Relaxed structures from a DFT study of Ge on Zr's site in ZrO2 (Pca21)

They can include metastable forms and reference structures, such as a clean host or a free molecule. Learned potentials proposed many of the starting structures, and made any amorphous part.

A periodic cell (GeO128Zr63, charge +1, atomic moments summing to 0.9 μB), relaxed in r2SCAN:
192
Lattice="0 10.1442 10.1948 0 10.1442 -10.1948 -10.5722 10.1442 0" pbc="T T T"
O -1.047 10.377 -9.105
O -3.85 15.037 -8.912
O -6.495 15.4 -8.909
O -7.214 18.099 -8.372
O -1.923 13.051 -8.346
Zr -0.134 8.971 -7.685
Zr -2.79 11.356 -7.657
Zr -5.452 14.031 -7.633
Zr -8.084 16.386 -7.643
O -1.409 10.332 -6.441
O -4.071 15.029 -6.367
O -6.719 15.391 -6.358
O -9.335 20.098 -6.378
O -0.699 7.965 -5.845
O -3.356 12.328 -5.839
O -5.999 13.021 -5.813
O -0.708 13.014 -5.825
O -8.638 17.399 -5.828
O -3.364 17.412 -5.84
O -5.998 18.086 -5.826
O -8.645 22.495 -5.837
Zr -2.474 8.966 -5.128
Zr -5.129 11.317 -5.099
Zr -7.776 14.016 -5.095
Zr -2.484 14.023 -5.101
Zr -10.417 16.417 -5.11
Zr -5.127 16.393 -5.093
Zr -7.766 19.093 -5.099
Zr -10.405 21.462 -5.112
O -1.225 10.322 -3.856
O -1.2 5.255 -3.81
O -3.866 9.944 -3.827
O -6.513 10.337 -3.804
O -9.159 15.02 -3.815
O -3.861 15.02 -3.82
O -6.51 15.385 -3.815
O -1.216 15.374 -3.82
O -9.151 20.092 -3.825
O -3.859 20.082 -3.824
O -6.505 20.469 -3.812
O -9.146 25.166 -3.814
O -1.935 7.932 -3.304
O -4.587 12.33 -3.28
O -1.941 13.006 -3.279
O -9.86 17.4 -3.279
O -4.585 17.397 -3.277
O -7.226 18.087 -3.28
O -1.918 18.05 -3.342
O -9.869 22.464 -3.283
O -7.222 23.166 -3.276
O -7.248 13.017 -3.246
Zr -0.129 3.877 -2.605
Zr -5.456 8.949 -2.556
Zr -0.175 8.951 -2.573
Zr -2.819 11.321 -2.561
Zr -5.458 14.02 -2.555
Zr -0.166 14.014 -2.555
Zr -8.091 16.404 -2.558
Zr -2.804 16.394 -2.565
Zr -8.094 21.464 -2.555
Zr -2.787 6.243 -2.535
Zr -8.136 11.327 -2.529
Zr -5.452 19.103 -2.547
O -1.626 20.265 -1.426
O -1.41 5.096 -1.253
O -4.1 9.955 -1.269
O -6.79 10.308 -1.251
O -1.445 10.307 -1.291
O -9.365 14.995 -1.259
O -4.089 15.008 -1.263
O -6.712 15.406 -1.266
O -1.441 15.379 -1.273
O -9.38 20.086 -1.27
O -4.154 20.133 -1.263
O -6.754 20.466 -1.26
O -9.359 25.173 -1.27
O -0.734 7.897 -0.77
O -3.368 17.409 -0.761
O -8.656 27.594 -0.768
O -0.568 2.518 -0.687
O -3.338 7.235 -0.723
O -5.989 7.953 -0.72
O -3.376 12.336 -0.734
O -6.075 12.982 -0.74
O -0.721 13.011 -0.728
O -8.64 17.385 -0.728
O -0.73 18.039 -0.737
O -6.01 18.088 -0.728
O -8.638 22.481 -0.731
O -3.248 22.475 -0.719
O -5.968 23.169 -0.731
O -8.753 12.356 -0.624
Zr -5.13 6.253 -0.007
Zr -7.758 8.929 0.026
Zr -2.485 8.951 -0.012
Zr -5.128 11.32 0.005
Zr -2.492 14.027 -0.004
Zr -7.752 14.086 0.027
Zr -10.406 16.397 0.002
Zr -5.115 16.406 -0.016
Zr -7.773 19.091 -0.002
Zr -2.495 19.096 -0.026
Zr -10.409 21.468 -0.01
Zr -5.134 21.469 0.004
Zr -7.764 24.173 -0.007
Zr -10.414 26.531 -0.017
Zr -2.52 3.892 0.066
Ge -10.187 11.294 0.231
O -1.2 5.249 1.285
O -9.088 10.032 1.279
O -3.842 9.958 1.275
O -6.469 10.326 1.303
O -1.21 10.322 1.256
O -9.14 15.034 1.299
O -3.848 15.048 1.286
O -6.494 15.407 1.28
O -1.21 15.419 1.283
O -9.132 20.106 1.284
O -3.809 20.136 1.278
O -6.475 20.467 1.28
O -9.135 25.171 1.28
O -4.57 7.262 1.814
O -1.923 7.948 1.803
O -9.865 12.318 1.802
O -4.57 12.349 1.805
O -7.212 13.041 1.828
O -1.928 13.03 1.82
O -9.85 17.415 1.802
O -4.547 17.431 1.797
O -7.208 18.099 1.832
O -1.913 18.151 1.839
O -9.859 22.476 1.821
O -4.554 22.508 1.804
O -7.207 23.157 1.813
O -9.828 27.578 1.79
Zr -0.155 8.963 2.534
Zr -2.798 11.33 2.539
Zr -0.156 14.03 2.544
Zr -2.789 16.421 2.548
Zr -8.083 21.471 2.547
Zr -0.149 3.892 2.572
Zr -2.795 6.272 2.562
Zr -5.42 8.951 2.557
Zr -8.021 11.351 2.594
Zr -5.427 14.044 2.558
Zr -8.089 16.419 2.568
Zr -5.432 19.103 2.553
O -1.429 5.25 3.831
O -4.06 9.967 3.823
O -6.695 10.322 3.846
O -1.416 10.332 3.799
O -9.358 15.042 3.843
O -4.061 15.04 3.835
O -6.704 15.407 3.831
O -1.425 15.405 3.833
O -9.349 20.091 3.845
O -4.059 20.105 3.821
O -6.704 20.474 3.832
O -9.358 25.177 3.829
O -0.714 7.942 4.329
O -3.349 12.339 4.372
O -6.001 13.013 4.358
O -0.706 13.024 4.368
O -8.636 17.411 4.382
O -3.353 17.416 4.362
O -5.989 18.1 4.375
O -8.633 22.474 4.355
Zr -2.469 8.958 5.081
Zr -5.119 11.324 5.103
Zr -7.763 14.044 5.102
Zr -2.476 14.031 5.098
Zr -10.423 16.416 5.118
Zr -5.115 16.407 5.107
Zr -7.764 19.109 5.107
Zr -10.412 21.468 5.081
O -1.206 10.327 6.332
O -3.842 15.031 6.388
O -6.498 15.397 6.374
O -9.14 20.08 6.439
O -4.578 12.34 6.914
O -1.899 13.017 6.93
O -9.868 17.403 6.921
O -4.565 17.394 6.941
O -7.202 18.082 6.909
O -9.839 22.49 6.873
Zr -2.8 11.308 7.621
Zr -5.445 14.03 7.639
Zr -8.106 16.4 7.631
Zr -0.199 8.974 7.681
O -4.077 15.022 8.937
O -6.722 15.405 8.927
O -9.545 20.252 9.034

A periodic cell (GeO64Zr31, charge +2), relaxed in r2SCAN:
96
Lattice="10.5722 0 0 5.2861 -10.1442 0 5.2861 0 -10.1948" pbc="T T T"
Zr 13.365 -6.259 -10.179
Zr 10.743 -3.913 -10.176
Zr 8.145 -1.23 -10.182
Zr 18.483 -6.264 -10.108
Zr 13.401 -1.178 -10.132
Ge 11.085 -9.106 -9.914
O 20.174 -10.024 -9.029
O 14.748 -9.966 -8.883
O 11.988 -5.265 -8.898
O 17.253 -5.196 -8.899
O 9.337 -4.884 -8.913
O 14.629 -4.873 -8.913
O 6.856 -0.132 -8.877
O 12.098 -0.117 -8.884
O 16.644 -7.843 -8.481
O 8.695 -7.286 -8.469
O 11.284 -7.975 -8.419
O 13.945 -7.254 -8.378
O 11.301 -2.858 -8.406
O 6.021 -2.84 -8.4
O 8.675 -2.181 -8.367
O 13.94 -2.172 -8.365
Zr 10.41 -6.251 -7.651
Zr 13.149 -8.92 -7.567
Zr 18.37 -8.902 -7.618
Zr 15.694 -6.231 -7.637
Zr 7.791 -3.858 -7.633
Zr 13.05 -3.873 -7.643
Zr 5.175 -1.188 -7.62
Zr 10.458 -1.186 -7.605
O 9.141 -9.956 -6.403
O 6.504 -5.231 -6.363
O 11.781 -5.246 -6.358
O 9.151 -4.882 -6.362
O 14.43 -4.861 -6.36
O 6.519 -0.163 -6.364
O 14.448 -9.963 -6.326
O 11.791 -0.154 -6.327
O 7.186 -7.905 -5.88
O 9.812 -7.278 -5.881
O 15.12 -7.276 -5.867
O 12.479 -7.92 -5.833
O 12.487 -2.85 -5.848
O 7.211 -2.847 -5.841
O 4.566 -2.162 -5.812
O 9.857 -2.193 -5.809
Zr 10.695 -8.963 -5.135
Zr 16.012 -8.94 -5.074
Zr 8.087 -6.24 -5.094
Zr 13.362 -6.223 -5.109
Zr 10.739 -3.88 -5.082
Zr 5.452 -3.847 -5.11
Zr 8.095 -1.178 -5.071
Zr 13.367 -1.174 -5.084
O 9.336 -9.937 -3.819
O 14.641 -9.95 -3.782
O 6.7 -5.23 -3.819
O 12.015 -5.235 -3.791
O 9.352 -4.874 -3.805
O 14.652 -4.844 -3.814
O 6.678 -0.164 -3.838
O 12.008 -0.163 -3.754
O 11.247 -7.901 -3.353
O 6.031 -7.909 -3.32
O 8.603 -7.254 -3.262
O 13.972 -7.254 -3.338
O 6.016 -2.854 -3.287
O 11.311 -2.856 -3.265
O 3.346 -2.203 -3.278
O 8.652 -2.164 -3.246
Zr 12.963 -8.874 -2.656
Zr 5.165 -6.209 -2.673
Zr 5.114 -1.176 -2.567
Zr 7.742 -8.937 -2.489
Zr 10.378 -6.241 -2.531
Zr 13.064 -3.901 -2.507
Zr 7.765 -3.848 -2.525
Zr 10.455 -1.174 -2.55
O 6.455 -5.304 -1.264
O 3.835 -5.223 -1.252
O 9.104 -4.882 -1.251
O 6.518 -0.196 -1.269
O 9.131 -9.992 -1.25
O 14.348 -9.703 -1.239
O 11.704 -5.21 -1.241
O 1.149 -0.168 -1.142
O 15.043 -8.442 -0.858
O 12.428 -7.864 -0.859
O 9.772 -7.314 -0.763
O 4.544 -2.297 -0.797
O 9.834 -2.128 -0.766
O 1.94 -2.896 -0.715
O 7.229 -2.891 -0.69
O 7.078 -7.977 -0.62
Zr 10.749 -8.962 -0.011
Zr 10.684 -3.831 -0.001

A periodic cell (GeO64Zr31, charge +2), relaxed in HSE06:
96
Lattice="10.5722 0 0 5.2861 -10.1442 0 5.2861 0 -10.1948" pbc="T T T"
Zr 16.047 -8.95 -10.158
Zr 13.38 -6.298 -10.18
Zr 10.764 -3.939 -10.171
Zr 16.022 -3.871 -10.192
Zr 18.671 -6.306 -10.138
Zr 13.342 -1.27 -10.129
Zr 8.198 -1.328 -10.046
Ge 10.816 -8.716 -9.9
O 6.737 -0.049 -9.146
O 20.047 -9.817 -8.997
O 14.739 -10.011 -8.894
O 12.031 -5.26 -8.898
O 17.299 -5.217 -8.903
O 9.375 -4.863 -8.882
O 14.663 -4.904 -8.916
O 12.084 -0.156 -8.86
O 6.099 -2.778 -8.475
O 16.62 -7.903 -8.439
O 13.974 -7.297 -8.418
O 11.362 -2.845 -8.421
O 13.996 -2.182 -8.41
O 11.313 -7.916 -8.343
O 8.631 -7.209 -8.298
O 8.727 -2.214 -8.298
Zr 13.132 -8.973 -7.666
Zr 5.15 -1.137 -7.716
Zr 18.381 -8.914 -7.609
Zr 10.406 -6.213 -7.61
Zr 15.722 -6.246 -7.63
Zr 7.764 -3.905 -7.604
Zr 13.076 -3.89 -7.626
Zr 10.507 -1.193 -7.568
O 6.534 -0.177 -6.477
O 9.167 -9.973 -6.398
O 14.451 -9.975 -6.378
O 6.492 -5.227 -6.354
O 11.805 -5.238 -6.361
O 14.43 -4.91 -6.354
O 9.15 -4.887 -6.343
O 11.81 -0.158 -6.264
O 12.525 -7.959 -5.862
O 15.156 -7.301 -5.858
O 12.507 -2.842 -5.879
O 4.582 -2.19 -5.888
O 7.222 -7.929 -5.827
O 9.866 -7.271 -5.833
O 7.209 -2.867 -5.839
O 9.888 -2.198 -5.802
Zr 10.743 -8.968 -5.154
Zr 8.094 -6.251 -5.091
Zr 13.405 -6.28 -5.095
Zr 10.76 -3.901 -5.097
Zr 5.441 -3.849 -5.064
Zr 8.099 -1.181 -5.134
Zr 13.406 -1.189 -5.072
Zr 16.023 -8.94 -5.038
O 6.706 -0.185 -3.871
O 9.379 -9.956 -3.825
O 14.645 -9.998 -3.832
O 12.05 -5.276 -3.807
O 6.741 -5.249 -3.799
O 9.399 -4.912 -3.802
O 14.69 -4.943 -3.795
O 12.038 -0.215 -3.599
O 3.419 -2.275 -3.36
O 6.056 -7.901 -3.31
O 11.294 -7.926 -3.35
O 8.67 -7.266 -3.301
O 13.982 -7.318 -3.283
O 6.025 -2.869 -3.269
O 11.336 -2.916 -3.336
O 8.654 -2.255 -3.345
Zr 12.961 -8.92 -2.627
Zr 10.341 -1.334 -2.635
Zr 7.816 -8.871 -2.539
Zr 5.142 -6.293 -2.512
Zr 10.432 -6.242 -2.537
Zr 7.772 -3.925 -2.541
Zr 13.09 -3.919 -2.545
Zr 5.091 -1.207 -2.54
O 8.938 -10.123 -1.277
O 14.309 -10.046 -1.303
O 11.766 -5.205 -1.253
O 9.13 -4.952 -1.255
O 6.458 -0.165 -1.267
O 15.709 -9.822 -1.237
O 6.512 -5.31 -1.248
O 3.845 -4.982 -1.241
O 1.874 -2.738 -0.857
O 12.46 -7.905 -0.806
O 9.76 -7.393 -0.818
O 9.817 -2.232 -0.794
O 7.092 -8.097 -0.669
O 7.218 -2.903 -0.742
O 4.584 -2.285 -0.742
O 4.597 -7.338 -0.514

A periodic cell (GeO64Zr31), relaxed in HSE06:
96
Lattice="10.5722 0 0 5.2861 -10.1442 0 5.2861 0 -10.1948" pbc="T T T"
Zr 16.002 -8.941 -10.169
Zr 13.375 -6.241 -10.159
Zr 10.743 -3.896 -10.182
Zr 18.68 -6.329 -10.146
Zr 8.083 -1.222 -10.134
Ge 10.899 -8.825 -10.049
O 20.122 -9.875 -9.126
O 14.705 -9.988 -8.906
O 12.044 -5.218 -8.881
O 17.328 -5.24 -8.906
O 9.407 -4.899 -8.886
O 14.678 -4.875 -8.893
O 6.79 -0.104 -8.915
O 12.076 -0.133 -8.901
O 11.293 -7.923 -8.445
O 16.595 -7.907 -8.392
O 13.958 -7.266 -8.376
O 6.058 -2.821 -8.428
O 11.34 -2.83 -8.42
O 8.686 -2.217 -8.385
O 13.973 -2.139 -8.373
O 8.654 -7.241 -8.334
Zr 5.165 -1.134 -7.715
Zr 13.1 -8.943 -7.62
Zr 18.359 -8.918 -7.638
Zr 10.43 -6.239 -7.604
Zr 15.709 -6.243 -7.621
Zr 7.779 -3.891 -7.623
Zr 13.077 -3.842 -7.616
Zr 10.451 -1.186 -7.626
O 9.155 -9.961 -6.441
O 14.438 -9.974 -6.376
O 6.508 -0.165 -6.382
O 6.482 -5.232 -6.35
O 11.775 -5.213 -6.345
O 9.126 -4.907 -6.346
O 14.415 -4.892 -6.342
O 11.795 -0.169 -6.337
O 12.487 -7.914 -5.867
O 4.579 -2.188 -5.866
O 9.861 -2.215 -5.87
O 7.213 -7.935 -5.844
O 9.855 -7.28 -5.826
O 15.138 -7.289 -5.842
O 7.21 -2.868 -5.846
O 12.495 -2.843 -5.844
Zr 10.738 -8.967 -5.101
Zr 16.022 -8.962 -5.084
Zr 8.088 -6.267 -5.068
Zr 13.387 -6.255 -5.072
Zr 5.438 -3.858 -5.077
Zr 10.734 -3.864 -5.051
Zr 8.102 -1.194 -5.096
Zr 13.402 -1.175 -5.102
O 14.665 -9.98 -3.858
O 9.366 -9.978 -3.842
O 6.73 -5.247 -3.799
O 12.029 -5.247 -3.805
O 9.381 -4.933 -3.807
O 14.673 -4.922 -3.79
O 6.721 -0.187 -3.826
O 12.019 -0.196 -3.749
O 8.668 -2.263 -3.359
O 6.005 -7.923 -3.315
O 11.266 -7.935 -3.317
O 8.613 -7.292 -3.254
O 13.937 -7.295 -3.28
O 6.007 -2.863 -3.29
O 11.293 -2.878 -3.276
O 3.369 -2.245 -3.337
Zr 13.018 -8.97 -2.55
Zr 7.699 -8.947 -2.49
Zr 5.124 -6.301 -2.513
Zr 10.401 -6.275 -2.532
Zr 7.769 -3.888 -2.547
Zr 13.049 -3.898 -2.535
Zr 5.084 -1.201 -2.546
Zr 10.365 -1.165 -2.501
O 8.862 -0.073 -1.458
O 8.997 -10.045 -1.269
O 11.758 -5.244 -1.259
O 9.116 -4.914 -1.256
O 6.337 -0.149 -1.253
O 6.216 -10.105 -1.173
O 6.475 -5.274 -1.242
O 3.834 -5.013 -1.237
O 9.818 -7.303 -0.751
O 7.192 -2.872 -0.768
O 1.902 -2.821 -0.787
O 4.536 -2.269 -0.766
O 9.833 -2.259 -0.75
O 12.478 -7.939 -0.748
O 4.609 -7.499 -0.672
O 7.186 -7.946 -0.636
Zr 10.741 -3.888 -0.001
Zr 8.071 -1.202 -0.012

A periodic cell (GeO64Zr31, charge -1, net moment 1 μB), relaxed in HSE06:
96
Lattice="10.5722 0 0 5.2861 -10.1442 0 5.2861 0 -10.1948" pbc="T T T"
Zr 18.653 -6.273 -10.165
Zr 13.381 -6.248 -10.174
Zr 16.029 -3.892 -10.184
Ge 10.824 -8.642 -10.016
O 14.652 -9.97 -8.926
O 19.898 -9.924 -8.93
O 12.012 -5.236 -8.9
O 17.292 -5.249 -8.896
O 9.364 -4.869 -8.9
O 14.653 -4.902 -8.902
O 6.752 -0.171 -8.886
O 11.99 -0.178 -8.939
O 11.28 -7.895 -8.378
O 16.574 -7.937 -8.385
O 13.929 -7.279 -8.376
O 6.001 -2.856 -8.383
O 11.297 -2.867 -8.397
O 8.647 -2.203 -8.367
O 13.941 -2.195 -8.378
O 8.63 -7.231 -8.336
Zr 18.347 -8.966 -7.678
Zr 10.406 -1.19 -7.667
Zr 5.124 -1.13 -7.698
Zr 13.07 -8.981 -7.639
Zr 15.696 -6.264 -7.628
Zr 10.38 -6.2 -7.607
Zr 7.751 -3.865 -7.638
Zr 13.056 -3.868 -7.632
O 9.144 -9.954 -6.375
O 14.431 -9.975 -6.384
O 6.468 -5.241 -6.351
O 14.401 -4.902 -6.355
O 6.49 -0.164 -6.368
O 11.787 -0.175 -6.402
O 11.759 -5.225 -6.346
O 9.112 -4.893 -6.349
O 4.575 -2.197 -5.851
O 9.869 -2.205 -5.851
O 7.215 -7.941 -5.839
O 12.497 -7.935 -5.838
O 9.86 -7.264 -5.817
O 15.14 -7.276 -5.828
O 7.212 -2.871 -5.828
O 12.497 -2.863 -5.833
Zr 10.736 -8.957 -5.093
Zr 16.036 -8.969 -5.112
Zr 8.084 -6.277 -5.072
Zr 13.38 -6.264 -5.074
Zr 5.438 -3.87 -5.089
Zr 10.733 -3.866 -5.056
Zr 8.109 -1.198 -5.094
Zr 13.397 -1.186 -5.114
O 14.667 -9.972 -3.857
O 12.015 -0.156 -3.88
O 9.369 -9.986 -3.823
O 6.732 -5.248 -3.804
O 12.025 -5.248 -3.806
O 9.379 -4.922 -3.809
O 14.669 -4.913 -3.809
O 6.728 -0.188 -3.827
O 5.998 -7.948 -3.277
O 11.279 -7.947 -3.293
O 8.633 -7.291 -3.263
O 13.937 -7.282 -3.259
O 6 -2.873 -3.285
O 11.294 -2.878 -3.266
O 3.36 -2.22 -3.305
O 8.66 -2.25 -3.341
Zr 7.731 -9.01 -2.525
Zr 13.054 -8.988 -2.549
Zr 5.131 -6.274 -2.531
Zr 10.398 -6.278 -2.538
Zr 7.771 -3.879 -2.543
Zr 13.051 -3.889 -2.526
Zr 5.118 -1.191 -2.545
Zr 10.42 -1.157 -2.505
O 14.286 -10.135 -1.405
O 1.366 -0.357 -1.381
O 9.161 -9.945 -1.267
O 6.49 -5.255 -1.256
O 11.763 -5.271 -1.262
O 3.844 -4.93 -1.262
O 9.123 -4.903 -1.261
O 6.444 -0.166 -1.278
O 7.202 -2.867 -0.752
O 4.553 -2.214 -0.755
O 7.185 -7.963 -0.682
O 12.509 -7.954 -0.73
O 9.84 -7.271 -0.727
O 1.953 -2.938 -0.694
O 9.864 -2.234 -0.731
O 4.596 -7.241 -0.638
Zr 10.726 -8.963 -0.006
Zr 5.447 -3.88 -0.002
Zr 2.77 -1.164 -0.021
Zr 8.1 -1.17 -0.01

A periodic cell (GeO64Zr31, charge -2), relaxed in HSE06:
96
Lattice="10.5722 0 0 5.2861 -10.1442 0 5.2861 0 -10.1948" pbc="T T T"
Zr 16.037 -3.888 -10.176
Zr 13.382 -1.171 -10.183
Ge 10.762 -8.693 -10.129
O 14.64 -9.963 -8.93
O 17.299 -5.258 -8.901
O 12.015 -5.241 -8.922
O 9.366 -4.879 -8.917
O 14.668 -4.915 -8.91
O 11.951 -0.195 -8.941
O 19.795 -10.036 -8.833
O 6.78 -0.267 -8.823
O 16.584 -7.95 -8.376
O 8.653 -7.261 -8.371
O 13.952 -7.289 -8.394
O 5.998 -2.885 -8.362
O 11.299 -2.876 -8.385
O 13.953 -2.269 -8.39
O 8.671 -2.226 -8.369
O 11.333 -7.892 -8.302
Zr 13.036 -8.979 -7.65
Zr 18.347 -8.985 -7.679
Zr 10.397 -1.188 -7.675
Zr 5.12 -1.148 -7.676
Zr 15.702 -6.271 -7.642
Zr 10.396 -6.237 -7.633
Zr 7.759 -3.875 -7.646
Zr 13.057 -3.894 -7.639
O 14.433 -9.976 -6.385
O 6.482 -5.245 -6.358
O 11.771 -5.243 -6.354
O 9.124 -4.891 -6.357
O 14.417 -4.905 -6.366
O 11.793 -0.182 -6.407
O 9.148 -9.948 -6.333
O 6.482 -0.163 -6.339
O 12.521 -7.954 -5.787
O 7.226 -7.939 -5.84
O 9.873 -7.259 -5.819
O 15.148 -7.271 -5.832
O 7.221 -2.865 -5.831
O 12.508 -2.872 -5.824
O 4.576 -2.2 -5.838
O 9.875 -2.199 -5.844
Zr 10.738 -8.951 -5.083
Zr 16.043 -8.965 -5.12
Zr 8.099 -6.273 -5.084
Zr 13.388 -6.263 -5.079
Zr 5.453 -3.873 -5.098
Zr 10.74 -3.869 -5.077
Zr 8.112 -1.185 -5.095
Zr 13.395 -1.183 -5.101
O 14.671 -9.957 -3.852
O 12.012 -0.141 -3.891
O 9.377 -9.983 -3.808
O 6.75 -5.227 -3.821
O 12.023 -5.241 -3.813
O 9.386 -4.904 -3.818
O 14.669 -4.897 -3.826
O 6.735 -0.183 -3.813
O 6.003 -7.929 -3.297
O 11.287 -7.945 -3.272
O 8.666 -7.283 -3.299
O 13.936 -7.264 -3.262
O 6.001 -2.861 -3.29
O 11.287 -2.866 -3.272
O 3.361 -2.202 -3.29
O 8.662 -2.232 -3.338
Zr 7.749 -8.984 -2.532
Zr 13.06 -8.976 -2.545
Zr 10.412 -6.263 -2.546
Zr 5.134 -6.25 -2.535
Zr 7.774 -3.868 -2.547
Zr 13.047 -3.869 -2.534
Zr 5.129 -1.177 -2.534
Zr 10.422 -1.152 -2.504
O 14.282 -10.142 -1.398
O 1.416 -0.383 -1.413
O 9.18 -9.915 -1.262
O 11.785 -5.26 -1.271
O 6.498 -5.209 -1.279
O 9.137 -4.889 -1.275
O 3.849 -4.829 -1.282
O 6.451 -0.151 -1.275
O 7.275 -7.88 -0.799
O 7.205 -2.854 -0.754
O 12.54 -7.958 -0.718
O 9.898 -7.237 -0.726
O 4.591 -7.09 -0.708
O 1.953 -2.932 -0.679
O 4.57 -2.178 -0.737
O 9.878 -2.225 -0.725
Zr 10.729 -8.952 -0.006
Zr 8.106 -6.25 0
Zr 13.393 -6.244 -0.003
Zr 5.446 -3.869 -0.007
Zr 2.778 -1.155 -0.016

A periodic cell (GeO64Zr31, charge +1, net moment 1 μB), relaxed in HSE06:
96
Lattice="10.5722 0 0 5.2861 -10.1442 0 5.2861 0 -10.1948" pbc="T T T"
Zr 16.022 -8.943 -10.165
Zr 13.376 -6.226 -10.157
Zr 10.743 -3.902 -10.19
Zr 16.002 -3.869 -10.193
Zr 8.11 -1.234 -10.161
Zr 18.596 -6.234 -10.106
Ge 11.002 -9.013 -9.943
O 20.142 -9.925 -9.109
O 14.728 -9.982 -8.913
O 12.027 -5.227 -8.889
O 17.305 -5.209 -8.891
O 9.386 -4.894 -8.901
O 14.66 -4.882 -8.903
O 6.814 -0.1 -8.909
O 12.091 -0.119 -8.901
O 11.288 -7.954 -8.407
O 16.608 -7.878 -8.415
O 13.951 -7.264 -8.381
O 8.66 -7.237 -8.362
O 6.047 -2.816 -8.421
O 11.33 -2.831 -8.435
O 8.681 -2.2 -8.389
O 13.964 -2.153 -8.377
Zr 5.15 -1.164 -7.672
Zr 13.12 -8.924 -7.586
Zr 18.363 -8.904 -7.638
Zr 10.421 -6.25 -7.611
Zr 15.695 -6.237 -7.613
Zr 7.782 -3.86 -7.607
Zr 13.06 -3.842 -7.621
Zr 10.458 -1.185 -7.628
O 9.147 -9.956 -6.432
O 14.446 -9.969 -6.373
O 6.48 -5.223 -6.353
O 9.125 -4.905 -6.354
O 14.407 -4.886 -6.352
O 6.51 -0.161 -6.377
O 11.768 -5.218 -6.346
O 11.792 -0.157 -6.341
O 7.204 -7.923 -5.86
O 12.483 -2.836 -5.851
O 4.563 -2.179 -5.86
O 9.851 -2.215 -5.874
O 12.488 -7.915 -5.845
O 9.847 -7.277 -5.826
O 15.126 -7.28 -5.847
O 7.2 -2.853 -5.848
Zr 10.73 -8.966 -5.098
Zr 16.021 -8.953 -5.086
Zr 8.09 -6.264 -5.079
Zr 13.368 -6.242 -5.077
Zr 10.728 -3.861 -5.053
Zr 5.438 -3.842 -5.096
Zr 8.102 -1.182 -5.098
Zr 13.382 -1.168 -5.098
O 14.654 -9.969 -3.858
O 9.35 -9.965 -3.836
O 6.711 -5.239 -3.811
O 12.02 -5.244 -3.796
O 9.367 -4.927 -3.81
O 14.661 -4.892 -3.818
O 6.711 -0.187 -3.828
O 12.009 -0.181 -3.754
O 8.667 -2.253 -3.359
O 6.016 -7.911 -3.329
O 11.273 -7.934 -3.303
O 8.61 -7.287 -3.254
O 13.964 -7.281 -3.28
O 6.003 -2.861 -3.295
O 11.291 -2.875 -3.271
O 3.358 -2.232 -3.327
Zr 13.033 -8.968 -2.57
Zr 5.145 -6.239 -2.619
Zr 5.087 -1.191 -2.554
Zr 7.702 -8.95 -2.503
Zr 10.391 -6.273 -2.537
Zr 7.767 -3.873 -2.55
Zr 13.04 -3.888 -2.532
Zr 10.363 -1.158 -2.507
O 8.895 -0.042 -1.44
O 9.014 -10.024 -1.268
O 6.458 -5.29 -1.254
O 3.837 -5.07 -1.255
O 9.104 -4.913 -1.258
O 6.357 -0.137 -1.258
O 11.739 -5.244 -1.24
O 0.999 -0.037 -1.154
O 1.912 -2.852 -0.767
O 7.191 -2.873 -0.771
O 4.532 -2.275 -0.781
O 9.826 -2.253 -0.76
O 12.595 -7.923 -0.741
O 4.715 -7.662 -0.679
O 9.812 -7.314 -0.749
O 7.097 -7.933 -0.623
Zr 8.075 -1.195 -0.014
